Relaxed structures: Ba3Sr2Pd

Films of Ba3Sr2Pd were cut with (010) or (100) faces. Each has the bulk's composition, and bare surfaces. Indices refer to the conventional cell of the ordered crystal (Immm). The in-plane lattice was held at the bulk's, and all atoms relaxed.

The (010) surface of Ba3Sr2Pd (Immm), 9.3 Å film, relaxed in r2SCAN:
18
Lattice="22.5022 0 0 0 4.4938 0 0 0 19.1927" pbc="T T F"
Ba 2.142 2.247 6.32
Ba 20.361 2.247 6.32
Pd 0 0 6.53
Ba 11.251 2.247 6.489
Sr 6.678 2.247 6.616
Sr 15.824 2.247 6.616
Ba 0 0 9.596
Sr 4.463 0 9.596
Ba 9.031 0 9.596
Ba 13.471 0 9.596
Sr 18.039 0 9.596
Pd 11.251 2.247 9.596
Sr 6.678 2.247 12.577
Sr 15.824 2.247 12.577
Pd 0 0 12.663
Ba 11.251 2.247 12.704
Ba 2.142 2.247 12.872
Ba 20.361 2.247 12.872

The (010) surface of Ba3Sr2Pd (Immm), 9.3 Å film, relaxed in PBEsol:
18
Lattice="21.7728 0 0 0 4.3704 0 0 0 19.1927" pbc="T T F"
Ba 2.106 2.185 6.383
Ba 19.667 2.185 6.383
Pd 0 0 6.598
Ba 10.886 2.185 6.555
Sr 6.486 2.185 6.708
Sr 15.287 2.185 6.708
Ba 0 0 9.596
Sr 4.286 0 9.596
Ba 8.713 0 9.596
Ba 13.06 0 9.596
Sr 17.487 0 9.596
Pd 10.886 2.185 9.596
Sr 6.486 2.185 12.485
Sr 15.287 2.185 12.485
Pd 0 0 12.595
Ba 10.886 2.185 12.637
Ba 2.106 2.185 12.809
Ba 19.667 2.185 12.809

The (100) surface of Ba3Sr2Pd (Immm), 8.7 Å film, relaxed in r2SCAN:
24
Lattice="22.5022 0 0 0 6.3435 0 0 0 19.5558" pbc="T T F"
Ba 2.281 3.172 6.211
Ba 20.221 3.172 6.211
Ba 11.251 3.172 6.416
Pd 11.251 0 6.734
Sr 6.753 3.172 6.718
Sr 15.749 3.172 6.718
Pd 0 3.172 8.237
Ba 0 0 8.443
Sr 4.56 0 8.674
Sr 17.942 0 8.674
Ba 9.114 0 8.869
Ba 13.388 0 8.869
Ba 2.137 3.172 10.687
Ba 20.365 3.172 10.687
Sr 6.691 3.172 10.882
Sr 15.811 3.172 10.882
Ba 11.251 3.172 11.113
Pd 11.251 0 11.319
Sr 4.498 0 12.838
Sr 18.004 0 12.838
Pd 0 3.172 12.822
Ba 0 0 13.14
Ba 8.97 0 13.345
Ba 13.532 0 13.345

The (100) surface of Ba3Sr2Pd (Immm), 8.7 Å film, relaxed in PBEsol:
24
Lattice="21.7728 0 0 0 6.1927 0 0 0 19.5558" pbc="T T F"
Ba 2.223 3.096 6.284
Ba 19.549 3.096 6.284
Ba 10.886 3.096 6.526
Pd 10.886 0 6.8
Sr 6.574 3.096 6.778
Sr 15.199 3.096 6.778
Pd 0 3.096 8.287
Ba 0 0 8.507
Sr 4.403 0 8.708
Sr 17.369 0 8.708
Ba 8.788 0 8.902
Ba 12.985 0 8.902
Ba 2.099 3.096 10.654
Ba 19.674 3.096 10.654
Sr 6.483 3.096 10.848
Sr 15.29 3.096 10.848
Ba 10.886 3.096 11.049
Pd 10.886 0 11.269
Sr 4.312 0 12.778
Sr 17.461 0 12.778
Pd 0 3.096 12.755
Ba 0 0 13.029
Ba 8.663 0 13.271
Ba 13.11 0 13.271
